Relaxed structures: Zn2AsI

In Zn2AsI, every As atom was replaced by P or Sb. Each began in the structure of Zn2AsI, and the atoms and the lattice relaxed within its symmetry.

Zn2SbI (P-6m2), held on the lattice of Zn2AsI, relaxed in PBEsol:
{"group": "P-6m2", "cell": {"a": 3.88, "c": 6.656}, "sites": [["I", "1e", "2/3", "1/3", 0], ["Sb", "1b", 0, 0, 0.5], ["Zn", "2h", "1/3", "2/3", 0.2828]]}
